Computed properties of Fe3CoAu2 (P3m1)

Fe3CoAu2 was built from Fe3CoNi2 (P3m1; itself made from Ni by substitution) by replacing Ni by Mn, then replacing Mn by Au.

We optimised the atoms and lattice with plane-wave PBEsol in Quantum ESPRESSO, keeping the symmetry. We then ran SCAN (VASP) on the result. For comparison we relaxed it with the machine-learned potential PET-OMat-S.

Computing times, on virtual CPUs of a shared server
Method | k-points | One run
PBEsol (Quantum ESPRESSO) | 19×19×4 | 5.3 min on 16 CPUs
SCAN (VASP) | 19×19×4 | not given
PET-OMat-S | n/a | under 1 s on 1 CPU
One run is the wall time to compute the 6-atom cell from scratch, at fixed geometry with those k-points, plus any analysis of its bands, orbitals and charges, which differs between methods.

A machine-learned potential finds that this structure, once disturbed, distorts and gains at least 109 meV per atom. The density of states is a broadened average over interpolated bands, and can be 20% or more from the value at the Fermi level itself. The spins were started parallel, and another order may lie lower.

{"space_group": "P3m1 (No. 156)", "abc_angstrom": [2.708, 2.708, 12.76], "angles": [90, 90, 120], "sites": [["Fe", "1b", 0.3333, 0.6667, 0.0571], ["Fe", "1c", 0.6667, 0.3333, 0.6123], ["Fe", "1c", 0.6667, 0.3333, 0.9038], ["Co", "1b", 0.3333, 0.6667, 0.7572], ["Au", "1c", 0.6667, 0.3333, 0.2333], ["Au", "1b", 0.3333, 0.6667, 0.4364]]}

Property | PBEsol | PET-OMat-S | SCAN
Formation energy (eV/atom) | 0.243 | 0.202 | n/a
Spin moment per atom (μB) | 1.65 | n/a | 1.78
Volume per atom (Å³) | 13.50 | 14.11 | n/a
Density of states at E_F (states/eV per atom) | 1.25 | n/a | 0.89

It has no band gap in PBEsol, and the states at the Fermi level are mainly Fe d.

At 0 K, PET-OMat-S finds it unstable, with imaginary vibration at the zone centre (down to 44i cm⁻¹). In PBEsol it is unstable against its elements.